Computed properties of Ca3SrTa2O9 (P-3m1)

Ca3SrTa2O9 was modelled from Ba3SrTa2O9 (P-3m1) by replacing Ba by Ca.

The geometry is from HSE06 (VASP, 520 eV cutoff) under symmetry constraints. Values from r2SCAN (VASP), the machine-learned potential SevenNet-l3i5 and MS1 (VASP) follow a separate relaxation.

Computing times, on virtual CPUs of a shared AMD EPYC server
Method | k-points | One run
HSE06 (VASP) | 3×3×2 | 16 min on 16 CPUs
r2SCAN (VASP) | 5×5×3 | 4 min on 4 CPUs
MS1 (VASP) | 5×5×3 | 2.8 min on 4 CPUs
TPSS (VASP) | 5×5×3 | 14 min on 1 CPU
HSEsol (VASP) | 3×3×2 | 9.6 min on 16 CPUs
HSE06+BSE (VASP) | 5×5×3 | 21 min on 16 CPUs
SevenNet-l3i5 | n/a | 1.4 s on 1 CPU
One run is the wall time to compute the 15-atom cell from scratch, at fixed geometry with those k-points, plus any analysis of its bands, orbitals and charges, which differs between methods. Semilocal runs correct the energies, forces and stresses of HSE06 (VASP) for a coarse k-mesh, and a single run's time leaves them out. The time of a method with +BSE in its name includes its semilocal bands and screening, but not the run whose gap it borrows.

A machine-learned potential finds that this structure, once disturbed, distorts and gains at least 126 meV per atom. MS1 is a meta-GGA “made simple”, with one fitted parameter. MS1 typically makes a semiconductor's gap 0.6 eV too narrow. The HSE06 k-mesh is coarse, which can put its gap about 0.05 eV off.

The crystal is trigonal (P-3m1). Its primitive cell in extended XYZ format, in Å:
15
Lattice="5.663 0 0 -2.8315 4.9043 0 0 0 8.1047" pbc="T T T"
O 2.832 0 0
O -1.416 2.452 0
O 1.416 2.452 0
O -1.425 4.092 5.853
O 4.256 0.812 2.252
O 0 1.625 5.853
O 2.832 3.28 2.252
O 1.425 4.092 5.853
O 1.407 0.812 2.252
Sr 0 0 4.052
Ca 0 0 0
Ca 0 3.27 1.766
Ca 2.832 1.635 6.339
Ta 0 3.27 6.722
Ta 2.832 1.635 1.383

Sr has 6 O at 2.43 Å; Ta has 6 O at 1.86 to 2.14 Å.

At 0 K, PBEsol in the program VASP finds a vibration that is very soft or unstable.

Property | HSE06 | r2SCAN | SevenNet-l3i5 | MS1
Band gap (eV) | 4.60 | 3.62 | n/a | 3.57
Formation energy (eV/atom) | −2.977 | −3.148 | −2.866 | −2.961
Volume per atom (Å³) | 15.01 | 15.03 | 15.43 | 15.22
Harmonic-mean electron mass (m_e) | n/a | 0.647 | n/a | 0.642

In HSE06 the gap is nearly direct; the valence edge is mainly O p. Excitons were added by the Bethe-Salpeter equation (HSE06+BSE, in VASP), on r2SCAN bands moved rigidly to the gap of HSE06. The equation's k-mesh and limited bands can put its refractive index 5% off, or 10% near the absorption edge. HSE06's gap is often 1 to 3 eV too narrow in a wide-gap crystal, and about 1 eV in a thin film, which puts the excitons too low by as much, and an index up to 15% too high. In HSE06+BSE, the mean refractive index at 589 nm is 2.00.